Relaxed structures from a DFT study of B on Te's site in As2Te3 (C2/m)

They can include metastable forms and reference structures, such as a clean host or a free molecule. Learned potentials proposed many of the starting structures, and made any amorphous part.

A periodic cell (20 As, 1 B and 29 Te atoms, net moment 1 μB), relaxed in HSE06:
50
Lattice="-0.8559 0 9.9521 7.3066 -10.0542 0.0239 7.3066 10.0542 0.0239" pbc="T T T"
B 2.332 -0.002 0.025
Te 5.343 -6.01 0.33
Te 5.342 6.014 0.321
Te 5.371 -1.958 0.429
Te 5.37 1.96 0.429
As 9.803 0.002 1.004
As 2.771 -1.666 1.273
As 2.769 1.667 1.269
As 10.253 -4.13 1.669
As 10.249 4.133 1.67
Te 7.446 -8.097 2.454
Te 7.444 8.096 2.452
Te 7.847 -0.004 2.733
Te 7.597 -4.045 2.914
Te 7.593 4.046 2.905
Te 11.149 -2.045 3.306
Te 11.144 2.047 3.307
Te 3.662 -3.994 3.525
Te 3.672 3.991 3.514
Te 3.433 0.002 3.56
As 0.894 -0.001 4.057
As 8.464 -6.165 4.209
As 8.454 6.162 4.212
As 8.832 -2.033 4.407
As 8.821 2.025 4.393
As 5.073 -5.928 5.529
As 5.073 5.929 5.524
As 12.46 0.003 5.812
As 5.203 -1.905 5.904
As 5.2 1.906 5.904
Te 9.951 0.002 6.493
Te 9.985 -4.021 6.634
Te 9.987 4.019 6.644
Te 2.683 -1.983 6.734
Te 2.682 1.985 6.734
Te 6.184 -4.031 7.121
Te 6.181 4.031 7.119
Te 6.126 -7.994 7.212
Te 6.124 7.997 7.209
Te 6.247 0 7.401
As 10.765 -2.292 8.52
As 10.773 2.296 8.531
As 3.54 -3.801 8.736
As 3.149 -0.002 8.65
As 3.541 3.8 8.734
Te 8.173 -2.184 9.636
Te -0.697 -0.001 9.599
Te 8.174 2.189 9.638
Te 8.344 -6.211 9.768
Te 8.344 6.212 9.77

A periodic cell (20 As, 1 B and 29 Te atoms, charge -1), relaxed in HSE06:
50
Lattice="-0.8559 0 9.9521 7.3066 -10.0542 0.0239 7.3066 10.0542 0.0239" pbc="T T T"
B 2.32 -0.002 0.11
Te 5.359 -6.011 0.319
Te 5.361 6.013 0.318
Te 5.375 -1.959 0.441
Te 5.375 1.962 0.443
As 9.782 -0.001 0.966
As 2.76 -1.692 1.334
As 2.76 1.69 1.333
As 10.25 -4.136 1.636
As 10.246 4.137 1.636
Te 7.438 -8.077 2.431
Te 7.438 8.077 2.431
Te 7.847 -0.002 2.723
Te 7.605 -4.067 2.903
Te 7.603 4.068 2.902
Te 11.152 -2.059 3.298
Te 11.149 2.06 3.298
Te 3.672 -3.97 3.476
Te 3.675 3.971 3.472
Te 3.379 0.004 3.658
As 0.839 0.001 4.047
As 8.49 -6.163 4.224
As 8.488 6.164 4.226
As 8.833 -2.04 4.392
As 8.829 2.034 4.389
As 5.049 -5.903 5.467
As 5.053 5.903 5.47
As 12.473 0 5.79
As 5.213 -1.886 5.943
As 5.211 1.887 5.945
Te 9.97 0.001 6.458
Te 9.997 -4.017 6.624
Te 9.992 4.018 6.626
Te 2.692 -1.969 6.76
Te 2.69 1.97 6.763
Te 6.182 -4.033 7.105
Te 6.18 4.033 7.108
Te 6.106 -7.986 7.201
Te 6.109 7.991 7.204
Te 6.259 0 7.467
As 10.834 -2.3 8.502
As 10.835 2.301 8.502
As 3.526 -3.768 8.729
As 3.524 3.768 8.73
As 3.143 -0.001 8.751
Te 8.172 -2.187 9.603
Te -0.731 0.001 9.632
Te 8.171 2.187 9.607
Te 8.323 -6.234 9.767
Te 8.325 6.235 9.764

A periodic cell (20 As, 1 B and 29 Te atoms, charge -2, net moment 1 μB), relaxed in HSE06:
50
Lattice="-0.8559 0 9.9521 7.3066 -10.0542 0.0239 7.3066 10.0542 0.0239" pbc="T T T"
B 2.371 0.131 0.07
Te 5.307 -6.135 0.425
Te 5.405 -2.012 0.37
Te 5.392 1.955 0.414
Te 5.337 5.971 0.383
As 2.734 -1.588 1.283
As 10.207 0.51 1.252
As 2.685 1.803 1.324
As 10.194 4.355 1.529
As 10.022 -3.898 1.595
Te 7.48 -8.127 2.527
Te 7.492 8.075 2.541
Te 7.498 -4.053 2.769
Te 7.436 -0.01 3.04
Te 7.516 4.143 2.981
Te 11.062 -1.975 3.227
Te 10.878 2.069 3.304
Te 3.853 -4.02 3.365
Te 3.601 4.02 3.541
Te 3.513 -0.068 3.58
As 0.958 -0.062 4.097
As 8.395 -6.088 4.158
As 8.46 2.053 4.332
As 8.846 -1.685 4.558
As 8.803 5.839 4.598
As 5.086 5.876 5.442
As 5.039 -5.866 5.49
As 12.588 -0.159 5.743
As 5.224 -1.928 5.783
As 5.223 1.914 5.814
Te 10.007 -0.04 6.396
Te 9.889 4.06 6.394
Te 10.071 -4.047 6.661
Te 2.743 -1.999 6.657
Te 2.756 1.955 6.718
Te 6.188 -4.061 7.032
Te 6.228 4.033 7.049
Te 6.253 7.864 7.093
Te 6.225 -8.242 7.227
Te 6.303 -0.036 7.289
As 3.516 -3.717 8.588
As 10.79 -2.369 8.564
As 3.532 3.848 8.749
As 3.229 0.129 8.769
Te -0.626 -0.001 9.448
As 10.765 1.667 9.42
Te 8.297 -2.252 9.577
Te 8.211 2.186 9.56
Te 8.306 -6.272 9.677
Te 8.342 6.269 9.655

A periodic cell (20 As, 1 B and 29 Te atoms, charge -3), relaxed in HSE06:
50
Lattice="-0.8559 0 9.9521 7.3066 -10.0542 0.0239 7.3066 10.0542 0.0239" pbc="T T T"
B 2.39 0.036 0.111
Te 5.245 -6.159 0.325
Te 5.428 6.074 0.34
Te 5.357 -2.061 0.382
Te 5.397 1.959 0.428
As 10.277 0.26 0.804
As 2.788 -1.706 1.293
As 2.721 1.744 1.334
As 10.283 -3.821 1.545
As 10.311 4.155 1.757
Te 7.423 -8.224 2.299
Te 7.476 7.939 2.682
Te 7.592 -3.974 2.806
Te 7.402 0.002 2.983
Te 7.545 4.083 3.008
Te 11.024 -1.918 3.315
Te 10.973 1.992 3.294
Te 3.799 -3.965 3.395
Te 3.719 4.074 3.52
Te 3.448 0.003 3.658
As 0.892 -0.013 4.043
As 8.551 -6.011 4.162
As 8.604 -1.919 4.329
As 8.588 1.973 4.374
As 8.689 5.967 4.477
As 5.065 5.823 5.418
As 5.001 -5.986 5.536
As 12.547 0.105 5.84
As 5.178 -1.978 5.857
As 5.193 1.873 5.864
Te 10.001 -0.048 6.42
Te 9.894 4.065 6.495
Te 10.065 -4.044 6.64
Te 2.689 -1.959 6.722
Te 2.717 1.986 6.786
Te 6.232 4.005 7.031
Te 6.13 -4.096 7.105
Te 6.269 8.097 7.184
Te 6.061 -7.94 7.307
Te 6.274 -0.054 7.335
As 10.989 -2.301 8.409
As 3.418 -3.838 8.608
As 3.537 3.798 8.734
As 3.197 0.042 8.754
As 10.504 1.865 8.896
Te 8.456 -2.055 9.566
Te -0.663 -0.036 9.638
Te 8.34 -6.23 9.716
Te 8.028 2.144 9.667
Te 8.277 6.283 9.73

A periodic cell (20 As, 1 B and 29 Te atoms, charge +3), relaxed in DD-RSH-CAM:
50
Lattice="-0.8559 0 9.9521 7.3066 -10.0542 0.0239 7.3066 10.0542 0.0239" pbc="T T T"
Te 5.419 -6.261 0.309
Te 5.486 -2.176 0.258
Te 12.64 -0.011 0.35
B 3 2.244 0.264
Te 5.3 2.158 0.295
Te 5.381 6.098 0.36
As 10.114 -3.947 1.32
As 10.116 3.785 1.333
As 3.096 -2.423 1.43
As 10.101 -0.04 1.38
As 2.602 1.969 2.235
Te 7.288 -4.006 2.479
Te 7.376 0.004 2.539
Te 7.491 3.963 2.696
Te 7.411 -8 2.976
Te 7.616 7.891 2.996
Te 3.792 -4.19 3.306
Te 10.841 1.899 3.306
Te 10.759 -2.065 3.36
Te 3.885 -0.071 3.363
Te 3.382 4.038 3.706
As 8.219 -2.037 4.027
As 8.349 1.929 4.161
As 8.095 -5.797 4.327
As 8.61 5.862 4.346
As 1.58 -0.504 4.613
As 5.299 -6.094 5.722
As 5.136 -1.958 5.679
As 5.595 6.013 5.722
As 12.721 -0.062 5.769
As 5.252 1.918 5.82
Te 10.323 -4.011 6.37
Te 2.581 -2.114 6.475
Te 10.205 -0.1 6.511
Te 10.108 3.916 6.515
Te 2.73 2.044 6.683
Te 6.232 -3.967 7.084
Te 6.281 -8.121 7.289
Te 6.155 -0.09 7.254
Te 6.376 3.96 7.255
Te 6.401 8.032 7.296
As 10.858 1.88 8.427
As 3.681 4.3 8.38
As 10.944 -1.935 8.569
As 3.755 -4.259 8.694
As 2.709 0.668 8.983
Te 8.454 -5.999 9.412
Te 8.378 -2.091 9.512
Te 8.343 1.902 9.515
Te 8.475 5.936 9.609

A periodic cell (20 As, 1 B and 29 Te atoms, charge +1), relaxed in DD-RSH-CAM:
50
Lattice="-0.8559 0 9.9521 7.3066 -10.0542 0.0239 7.3066 10.0542 0.0239" pbc="T T T"
Te 5.49 -2.107 0.237
Te 5.19 2.025 0.244
Te 5.491 -6.209 0.296
B 2.875 2.192 0.271
Te 5.422 6.069 0.443
Te 12.775 0.013 0.468
As 10.179 3.791 1.3
As 10.117 -3.938 1.372
As 3.096 -2.408 1.381
As 10.21 -0.031 1.381
As 2.488 1.942 2.25
Te 7.316 -3.996 2.406
Te 7.386 0.011 2.488
Te 7.499 3.96 2.609
Te 7.577 7.855 2.885
Te 7.334 -8.289 3.049
Te 3.776 -4.167 3.272
Te 10.736 -2.049 3.407
Te 3.78 -0.104 3.372
Te 10.832 1.909 3.37
Te 3.334 4.194 3.652
As 8.177 -2.054 3.988
As 8.316 1.93 4.099
As 8.15 -5.668 4.276
As 8.596 5.855 4.286
As 1.413 -0.5 4.485
As 5.089 -1.988 5.662
As 5.394 -6.101 5.771
As 12.84 -0.07 5.83
As 5.163 1.939 5.775
As 5.474 6.005 5.786
Te 2.575 -2.153 6.455
Te 10.327 -0.098 6.539
Te 10.277 -3.92 6.624
Te 2.647 2.129 6.619
Te 10.233 3.897 6.578
Te 6.29 -3.946 7.105
Te 6.052 -0.066 7.209
Te 6.314 3.938 7.243
Te 6.393 -8.13 7.347
Te 6.461 7.989 7.335
As 10.983 1.864 8.481
As 3.696 4.289 8.484
As 3.822 -4.199 8.635
As 11.023 -2.003 8.596
As 2.505 0.687 8.899
Te 8.433 -5.958 9.462
Te 8.444 -2.057 9.504
Te 8.44 1.897 9.487
Te 8.512 5.908 9.566

A periodic cell (20 As, 1 B and 29 Te atoms, charge +1), relaxed in DD-RSH-CAM:
50
Lattice="-0.8559 0 9.9521 7.3066 -10.0542 0.0239 7.3066 10.0542 0.0239" pbc="T T T"
Te 5.487 -2.175 0.294
Te 5.337 -6.202 0.436
As 2.948 -1.58 0.52
Te 5.314 6.178 0.514
Te 12.529 -0.016 0.555
Te 5.325 2.271 0.651
As 10.04 -3.869 1.361
As 2.734 2.335 1.408
As 9.963 -0.046 1.451
As 10.127 3.833 1.544
Te 7.179 -4.161 2.637
Te 7.146 0.013 2.563
Te 7.378 4.228 2.785
Te 7.276 -8.119 2.929
Te 7.655 8.068 2.991
Te 3.371 3.963 3.372
Te 10.626 1.946 3.54
Te 3.777 -4.091 3.604
Te 10.538 -2.075 3.56
Te 3.73 -0.023 3.595
As 7.999 -2.042 4.119
As 8.078 2.009 4.146
As 8.141 -6.032 4.281
As 1.19 0.048 4.447
As 8.528 6.013 4.447
As 4.97 1.71 5.217
As 4.9 -5.862 5.471
As 5.175 -2.088 5.652
As 12.866 0.001 5.982
As 5.673 6.115 6.009
Te 10.303 -0.051 6.534
Te 6.602 0.017 6.496
Te 10.384 -4.014 6.577
Te 2.788 -1.98 6.85
Te 2.86 1.999 6.824
Te 9.888 3.957 6.76
Te 6.164 -4.136 7.078
Te 6.255 -8.008 7.428
Te 6.353 4.035 7.428
Te 6.418 8.153 7.622
As 3.549 -4.329 8.542
As 4.299 0.636 8.545
As 3.782 4.271 8.546
As 10.952 -1.909 8.627
As 10.965 1.899 8.625
B 3.207 -1.042 8.833
Te 8.319 -1.96 9.539
Te 8.341 -5.936 9.57
Te 8.275 1.989 9.721
Te 8.405 6.103 9.707

A periodic cell (20 As, 1 B and 29 Te atoms, net moment 1 μB), relaxed in DD-RSH-CAM:
50
Lattice="-0.8559 0 9.9521 7.3066 -10.0542 0.0239 7.3066 10.0542 0.0239" pbc="T T T"
B 2.336 -0.002 0.035
Te 5.359 -6.005 0.319
Te 5.36 6.014 0.31
Te 5.383 -1.953 0.434
Te 5.383 1.956 0.435
As 9.78 0.001 1.043
As 2.766 -1.673 1.28
As 2.764 1.674 1.278
As 10.236 -4.124 1.643
As 10.231 4.127 1.643
Te 7.439 -8.092 2.467
Te 7.443 8.091 2.464
Te 7.821 -0.003 2.768
Te 7.601 -4.042 2.918
Te 7.598 4.043 2.907
Te 11.159 -2.036 3.326
Te 11.153 2.039 3.325
Te 3.684 -3.999 3.523
Te 3.696 3.992 3.513
Te 3.434 0.001 3.582
As 0.874 0 4.078
As 8.483 -6.159 4.24
As 8.471 6.155 4.245
As 8.828 -2.038 4.432
As 8.816 2.03 4.419
As 5.054 -5.927 5.484
As 5.054 5.929 5.478
As 12.459 0.002 5.789
As 5.207 -1.907 5.895
As 5.205 1.907 5.897
Te 9.932 0.001 6.507
Te 9.967 -4.036 6.621
Te 9.968 4.033 6.632
Te 2.681 -1.989 6.726
Te 2.678 1.99 6.725
Te 6.178 -4.037 7.125
Te 6.176 4.039 7.122
Te 6.121 -7.99 7.202
Te 6.121 7.993 7.199
Te 6.249 -0.001 7.424
As 10.786 -2.284 8.487
As 10.795 2.289 8.499
As 3.563 -3.81 8.717
As 3.165 -0.001 8.658
As 3.564 3.81 8.717
Te 8.159 -2.195 9.638
Te -0.706 0 9.604
Te 8.162 2.198 9.64
Te 8.343 -6.195 9.756
Te 8.346 6.194 9.756

A periodic cell (20 As, 1 B and 29 Te atoms, charge -1), relaxed in DD-RSH-CAM:
50
Lattice="-0.8559 0 9.9521 7.3066 -10.0542 0.0239 7.3066 10.0542 0.0239" pbc="T T T"
B 2.326 -0.003 0.117
Te 5.373 -6.006 0.311
Te 5.375 6.009 0.308
Te 5.387 -1.955 0.449
Te 5.386 1.959 0.453
As 9.758 -0.001 1.003
As 2.758 -1.699 1.344
As 2.757 1.696 1.343
As 10.231 -4.133 1.618
As 10.226 4.131 1.618
Te 7.426 -8.07 2.447
Te 7.427 8.072 2.449
Te 7.818 -0.002 2.756
Te 7.601 -4.064 2.903
Te 7.597 4.065 2.902
Te 11.16 -2.05 3.316
Te 11.158 2.051 3.316
Te 3.693 -3.972 3.472
Te 3.696 3.969 3.47
Te 3.388 0.003 3.666
As 0.832 0.002 4.062
As 8.505 -6.155 4.256
As 8.503 6.157 4.258
As 8.83 -2.046 4.416
As 8.826 2.04 4.413
As 5.034 -5.909 5.427
As 5.04 5.909 5.428
As 12.482 0 5.765
As 5.22 -1.883 5.929
As 5.219 1.883 5.931
Te 9.953 0.002 6.467
Te 9.98 -4.029 6.608
Te 9.974 4.029 6.61
Te 2.693 -1.976 6.753
Te 2.693 1.979 6.757
Te 6.174 -4.036 7.111
Te 6.17 4.036 7.115
Te 6.105 -7.978 7.185
Te 6.11 7.981 7.19
Te 6.266 -0.001 7.49
As 10.85 -2.289 8.47
As 10.851 2.293 8.472
As 3.548 -3.782 8.717
As 3.545 3.782 8.72
As 3.158 -0.001 8.752
Te 8.155 -2.192 9.606
Te -0.731 0.003 9.639
Te 8.153 2.19 9.609
Te 8.32 -6.218 9.754
Te 8.323 6.217 9.753

A periodic cell (20 As, 1 B and 29 Te atoms, charge -2, net moment 1 μB), relaxed in DD-RSH-CAM:
50
Lattice="-0.8559 0 9.9521 7.3066 -10.0542 0.0239 7.3066 10.0542 0.0239" pbc="T T T"
B 2.4 0.02 0.054
Te 5.277 -6.085 0.34
Te 5.366 -2.047 0.366
Te 5.391 1.966 0.437
Te 5.386 6.065 0.366
As 10.397 0.27 0.893
As 2.806 -1.679 1.279
As 2.762 1.712 1.281
As 10.245 -3.919 1.574
As 10.247 4.171 1.693
Te 7.449 -8.138 2.419
Te 7.49 7.999 2.683
Te 7.521 -3.991 2.79
Te 7.414 -0.019 2.88
Te 7.556 4.08 2.979
Te 10.991 1.973 3.305
Te 11 -1.949 3.35
Te 3.836 -4.007 3.465
Te 3.53 0.029 3.541
Te 3.671 4.049 3.503
As 0.955 0.01 4.088
As 8.472 -6.074 4.159
As 8.555 -1.946 4.309
As 8.552 1.944 4.299
As 8.711 5.948 4.515
As 5.075 5.934 5.451
As 5.033 -5.976 5.552
As 5.182 -1.943 5.855
As 12.524 0.047 5.852
As 5.242 1.915 5.881
Te 9.976 -0.054 6.523
Te 9.911 4.036 6.532
Te 10.034 -4.061 6.647
Te 2.672 -1.953 6.69
Te 2.739 2.002 6.733
Te 6.141 -4.075 7.118
Te 6.24 4.066 7.088
Te 6.24 8.012 7.171
Te 6.133 -8.016 7.328
Te 6.275 -0.042 7.376
As 10.832 -2.232 8.404
As 3.458 -3.915 8.586
As 3.216 0.022 8.697
As 3.581 3.885 8.721
As 10.611 1.898 8.885
Te 8.398 -2.033 9.619
Te -0.63 -0.044 9.611
Te 8.352 -6.173 9.705
Te 8.116 2.139 9.727
Te 8.304 6.197 9.739

A periodic cell (20 As, 1 B and 29 Te atoms, charge -3), relaxed in DD-RSH-CAM:
50
Lattice="-0.8559 0 9.9521 7.3066 -10.0542 0.0239 7.3066 10.0542 0.0239" pbc="T T T"
B 2.397 0.016 0.117
Te 5.268 -6.11 0.325
Te 5.37 -2.05 0.379
Te 5.408 1.971 0.431
Te 5.398 6.074 0.352
As 10.372 0.228 0.823
As 2.806 -1.709 1.312
As 2.762 1.728 1.327
As 10.241 -3.917 1.554
As 10.246 4.164 1.692
Te 7.441 -8.169 2.358
Te 7.471 7.961 2.696
Te 7.537 -4.005 2.786
Te 7.375 -0.005 2.897
Te 7.539 4.104 2.963
Te 10.994 -1.944 3.329
Te 10.971 1.988 3.307
Te 3.804 -3.975 3.414
Te 3.689 4.051 3.495
Te 3.485 0.019 3.619
As 0.914 0.005 4.077
As 8.508 -6.056 4.176
As 8.548 -1.94 4.29
As 8.54 1.963 4.304
As 8.691 5.987 4.489
As 5.072 5.894 5.429
As 5.019 -6.001 5.513
As 12.535 0.081 5.835
As 5.195 -1.953 5.874
As 5.227 1.897 5.903
Te 9.983 -0.044 6.464
Te 9.921 4.039 6.53
Te 10.047 -4.041 6.638
Te 2.683 -1.955 6.698
Te 2.727 1.999 6.759
Te 6.133 -4.096 7.117
Te 6.237 4.054 7.079
Te 6.24 8.053 7.19
Te 6.086 -7.977 7.325
Te 6.271 -0.043 7.404
As 10.903 -2.24 8.399
As 3.445 -3.907 8.58
As 3.56 3.857 8.72
As 3.204 0.017 8.76
As 10.588 1.905 8.819
Te 8.404 -2.034 9.594
Te 8.338 -6.189 9.7
Te -0.655 -0.046 9.652
Te 8.097 2.129 9.704
Te 8.284 6.228 9.724

A periodic cell (20 As and 30 Te atoms), relaxed in HSE06:
50
Lattice="-0.8559 0 9.9521 7.3066 -10.0542 0.0239 7.3066 10.0542 0.0239" pbc="T T T"
Te 5.302 -6.03 0.349
Te 5.313 -2.005 0.322
Te 12.606 0.021 0.401
Te 5.331 2.035 0.353
Te 5.316 6.067 0.384
As 10.115 -3.992 1.416
As 2.832 -1.999 1.402
As 10.111 -0.014 1.425
As 2.854 2.05 1.448
As 10.127 4.015 1.449
Te 7.41 -4.02 2.702
Te 7.403 0.027 2.707
Te 7.48 -8.03 2.796
Te 7.456 4.058 2.788
Te 7.502 8.075 2.837
Te 3.641 -4.023 3.36
Te 10.832 -1.985 3.393
Te 3.675 0.035 3.371
Te 10.88 2.001 3.377
Te 3.596 4.074 3.376
As 8.444 -5.99 4.214
As 8.361 -1.998 4.174
As 8.422 2.017 4.209
As 1.235 0.02 4.264
As 8.513 6.05 4.275
As 5.2 -6.04 5.794
As 5.159 -1.996 5.766
As 5.229 2.036 5.82
As 12.619 0.008 5.882
As 5.336 6.054 5.875
Te 10.154 -3.988 6.596
Te 2.705 -1.993 6.6
Te 10.13 -0.001 6.604
Te 2.765 2.057 6.618
Te 10.039 4.01 6.611
Te 6.177 -4.01 7.237
Te 6.231 -8.008 7.315
Te 6.192 -0.006 7.252
Te 6.259 4.017 7.338
Te 6.278 8.071 7.382
As 3.503 -4.043 8.584
As 10.836 -1.995 8.603
As 3.498 0.028 8.583
As 10.79 1.994 8.594
As 3.532 4.051 8.6
Te 8.33 -2.009 9.615
Te 8.306 2.016 9.636
Te 8.343 -6.015 9.652
Te 1.022 0.026 9.659
Te 8.324 6.054 9.684

A periodic cell (20 As, 1 B and 29 Te atoms, charge +1), relaxed in HSE06:
50
Lattice="-0.8559 0 9.9521 7.3066 -10.0542 0.0239 7.3066 10.0542 0.0239" pbc="T T T"
Te 5.413 -2.105 0.176
Te 5.504 -6.222 0.305
Te 5.199 2.121 0.321
B 2.906 2.244 0.324
Te 12.762 -0.014 0.423
Te 5.394 6.101 0.428
As 3.054 -2.463 1.33
As 10.212 3.779 1.286
As 10.101 -3.89 1.351
As 10.215 -0.006 1.369
As 2.421 1.925 2.285
Te 7.311 -3.939 2.36
Te 7.392 0.074 2.477
Te 7.522 3.957 2.629
Te 7.558 7.789 2.931
Te 7.325 -8.504 3
Te 3.777 -4.166 3.242
Te 10.86 1.9 3.34
Te 10.705 -2.053 3.423
Te 3.742 -0.097 3.372
Te 3.215 4.129 3.603
As 8.143 -2.022 3.943
As 8.353 1.937 4.093
As 8.11 -5.47 4.288
As 8.622 5.814 4.286
As 1.386 -0.531 4.466
As 5.133 -1.995 5.69
As 5.423 -6.124 5.791
As 12.869 -0.079 5.845
As 5.135 1.934 5.82
As 5.481 6.016 5.818
Te 2.637 -2.139 6.439
Te 10.35 -0.095 6.522
Te 10.292 -3.928 6.599
Te 10.266 3.862 6.564
Te 2.638 2.104 6.661
Te 6.288 -3.982 7.156
Te 6.076 -0.054 7.226
Te 6.291 3.928 7.248
Te 6.411 -8.147 7.355
Te 6.481 8.009 7.356
As 10.993 1.857 8.45
As 3.667 4.338 8.497
As 3.846 -4.228 8.647
As 11.012 -1.971 8.579
As 2.58 0.732 8.97
Te 8.428 -5.954 9.483
Te 8.451 -2.037 9.477
Te 8.479 1.89 9.483
Te 8.512 5.854 9.55

A periodic cell (20 As, 1 B and 29 Te atoms, charge +1), relaxed in DD-RSH-CAM:
50
Lattice="-0.8559 0 9.9521 7.3066 -10.0542 0.0239 7.3066 10.0542 0.0239" pbc="T T T"
Te 5.469 -2.094 0.2
Te 5.514 -6.231 0.303
Te 5.187 2.093 0.306
B 2.88 2.226 0.308
Te 12.776 -0.007 0.441
Te 5.406 6.087 0.429
As 10.097 -3.921 1.346
As 10.2 3.79 1.31
As 3.088 -2.426 1.368
As 10.193 -0.028 1.369
Te 7.276 -3.979 2.313
As 2.428 1.941 2.275
Te 7.381 0.053 2.475
Te 7.525 3.97 2.621
Te 7.579 7.831 2.924
Te 7.311 -8.443 3.006
Te 3.796 -4.169 3.269
Te 10.676 -2.068 3.424
Te 3.783 -0.081 3.39
Te 10.836 1.903 3.362
Te 3.232 4.16 3.626
As 8.104 -2.086 3.938
As 8.319 1.935 4.104
As 8.1 -5.485 4.289
As 8.624 5.847 4.308
As 1.405 -0.5 4.481
As 5.093 -1.988 5.663
As 5.421 -6.116 5.77
As 12.894 -0.082 5.841
As 5.163 1.922 5.792
As 5.522 6.01 5.818
Te 2.583 -2.145 6.447
Te 10.365 -0.098 6.5
Te 10.313 -3.93 6.588
Te 2.652 2.111 6.646
Te 10.256 3.888 6.576
Te 6.289 -3.962 7.117
Te 6.073 -0.071 7.217
Te 6.31 3.919 7.264
Te 6.416 -8.139 7.361
Te 6.484 8.008 7.388
As 10.988 1.857 8.458
As 3.689 4.3 8.479
As 3.847 -4.221 8.641
As 11.023 -1.987 8.583
As 2.548 0.707 8.956
Te 8.415 -5.959 9.454
Te 8.437 -2.041 9.477
Te 8.457 1.894 9.487
Te 8.521 5.887 9.568
